Relaxed structures: ScNbSi

One point defect at a time was put into ScNbSi: Si vacancy; Nb vacancy; Sc-on-Nb antisite. The perfect cell has 30 atoms. Its lattice was held, and the atoms relaxed.

ScNbSi (I4/mmm), relaxed in PBEsol:
{"group": "I4/mmm", "cell": {"a": 3.832, "c": 14.66}, "sites": [["Nb", "4c", 0, 0.5, 0], ["Sc", "4e", 0, 0, 0.176], ["Si", "4e", 0, 0, 0.3668]]}

A neutral Si vacancy in ScNbSi (I4/mmm), 30-atom cell, relaxed in r2SCAN:
{"group": "I4", "cell": {"a": 8.665, "c": 14.765}, "sites": [["Nb", "4b", 0, 0.5, 0.2006], ["Nb", "8c", 0.0974, 0.7987, 0.2006], ["Nb", "8c", 0.103, 0.7991, 0.7008], ["Sc", "2a", 0, 0, 0.0237], ["Sc", "2a", 0, 0, 0.374], ["Sc", "8c", 0.0996, 0.2998, 0.875], ["Sc", "8c", 0.1016, 0.3124, 0.525], ["Si", "2a", 0, 0, 0.8295], ["Si", "8c", 0.1009, 0.2987, 0.3328], ["Si", "8c", 0.1071, 0.2996, 0.0669]]}

A neutral Si vacancy in ScNbSi (I4/mmm), 30-atom cell, relaxed in PBEsol:
{"group": "I4", "cell": {"a": 8.568, "c": 14.66}, "sites": [["Nb", "4b", 0, 0.5, 0.2004], ["Nb", "8c", 0.0988, 0.7993, 0.2004], ["Nb", "8c", 0.1017, 0.7995, 0.7004], ["Sc", "2a", 0, 0, 0.0233], ["Sc", "2a", 0, 0, 0.3755], ["Sc", "8c", 0.0997, 0.2994, 0.8757], ["Sc", "8c", 0.1014, 0.3091, 0.5246], ["Si", "2a", 0, 0, 0.8303], ["Si", "8c", 0.1006, 0.2992, 0.3332], ["Si", "8c", 0.1055, 0.2999, 0.0665]]}

A neutral Nb vacancy in ScNbSi (I4/mmm), 30-atom cell, relaxed in r2SCAN:
{"group": "C2/m", "cell": {"a": 12.254, "b": 14.765, "c": 8.665, "beta": 135.0}, "sites": [["Nb", "2b", 0, 0.5, 0], ["Nb", "4i", 0.0959, 0.5, 0.4021], ["Nb", "4i", 0.0962, 0, 0.369], ["Nb", "4i", 0.1903, 0, 0.7755], ["Nb", "4i", 0.2214, 0.5, 0.8252], ["Sc", "4h", 0, 0.1759, 0.5], ["Sc", "8j", 0.1019, 0.3262, 0.9069], ["Sc", "8j", 0.1962, 0.1753, 0.2888], ["Si", "4h", 0, 0.3701, 0.5], ["Si", "8j", 0.1016, 0.1351, 0.8939], ["Si", "8j", 0.2035, 0.3696, 0.3119]]}

A neutral Nb vacancy in ScNbSi (I4/mmm), 30-atom cell, relaxed in PBEsol:
{"group": "C2/m", "cell": {"a": 12.116, "b": 14.66, "c": 8.568, "beta": 135.0}, "sites": [["Nb", "2b", 0, 0.5, 0], ["Nb", "4i", 0.0944, 0.5, 0.3997], ["Nb", "4i", 0.0982, 0, 0.3705], ["Nb", "4i", 0.1903, 0, 0.7781], ["Nb", "4i", 0.2216, 0.5, 0.8213], ["Sc", "4h", 0, 0.1765, 0.5], ["Sc", "8j", 0.1019, 0.3254, 0.9059], ["Sc", "8j", 0.1972, 0.1765, 0.2911], ["Si", "4h", 0, 0.3693, 0.5], ["Si", "8j", 0.101, 0.1352, 0.8945], ["Si", "8j", 0.2037, 0.3692, 0.3109]]}

A neutral Sc-on-Nb antisite in ScNbSi (I4/mmm), 30-atom cell, relaxed in r2SCAN:
{"group": "C2/m", "cell": {"a": 12.254, "b": 14.765, "c": 8.665, "beta": 135.0}, "sites": [["Nb", "2b", 0, 0.5, 0], ["Nb", "4i", 0.1006, 0, 0.4107], ["Nb", "4i", 0.1029, 0.5, 0.4004], ["Nb", "4i", 0.1885, 0.5, 0.7884], ["Nb", "4i", 0.2038, 0, 0.8048], ["Sc", "2a", 0, 0, 0], ["Sc", "4h", 0, 0.1758, 0.5], ["Sc", "8j", 0.0989, 0.3234, 0.898], ["Sc", "8j", 0.2009, 0.1749, 0.3027], ["Si", "4h", 0, 0.366, 0.5], ["Si", "8j", 0.1024, 0.1324, 0.8995], ["Si", "8j", 0.199, 0.3663, 0.2966]]}

A neutral Sc-on-Nb antisite in ScNbSi (I4/mmm), 30-atom cell, relaxed in PBEsol:
{"group": "C2/m", "cell": {"a": 12.116, "b": 14.66, "c": 8.568, "beta": 135.0}, "sites": [["Nb", "2b", 0, 0.5, 0], ["Nb", "4i", 0.1005, 0, 0.4091], ["Nb", "4i", 0.1036, 0.5, 0.4016], ["Nb", "4i", 0.1897, 0.5, 0.791], ["Nb", "4i", 0.2029, 0, 0.8034], ["Sc", "2a", 0, 0, 0], ["Sc", "4h", 0, 0.1765, 0.5], ["Sc", "8j", 0.0991, 0.3229, 0.8986], ["Sc", "8j", 0.2007, 0.1757, 0.3019], ["Si", "4h", 0, 0.3658, 0.5], ["Si", "8j", 0.1022, 0.1329, 0.8995], ["Si", "8j", 0.1991, 0.3659, 0.2972]]}
